Relaxed structures: Ti2Co

In Ti2Co, every Co atom was replaced by Fe, Cu or Ir. Each began in the structure of Ti2Co, and the atoms and the lattice relaxed within its symmetry.

Ti2Co (Fd-3m), relaxed in PBEsol (Quantum ESPRESSO):
{"group": "Fd-3m", "origin": 2, "cell": {"a": 11.074}, "sites": [["Co", "32e", 0.0335, 0.0335, 0.2165], ["Ti", "16c", 0, 0, 0], ["Ti", "48f", 0.0623, 0.375, 0.875]]}

Ti2Fe (Fd-3m), relaxed in PBEsol (Quantum ESPRESSO):
{"group": "Fd-3m", "origin": 2, "cell": {"a": 11.073}, "sites": [["Fe", "32e", 0.0375, 0.0375, 0.2125], ["Ti", "16c", 0, 0, 0], ["Ti", "48f", 0.0636, 0.375, 0.875]]}

Ti2Cu (Fd-3m), spin-polarized, relaxed in PBEsol (Quantum ESPRESSO):
{"group": "Fd-3m", "origin": 2, "cell": {"a": 11.287}, "sites": [["Cu", "32e", 0.0399, 0.0399, 0.2101], ["Ti", "16c", 0, 0, 0], ["Ti", "48f", 0.0595, 0.375, 0.875]]}

Ti2Ir (Fd-3m), held on the lattice of Ti2Co, relaxed in PBEsol (Quantum ESPRESSO):
{"group": "Fd-3m", "origin": 2, "cell": {"a": 11.074}, "sites": [["Ir", "32e", 0.0319, 0.0319, 0.2181], ["Ti", "16c", 0, 0, 0], ["Ti", "48f", 0.0607, 0.375, 0.875]]}
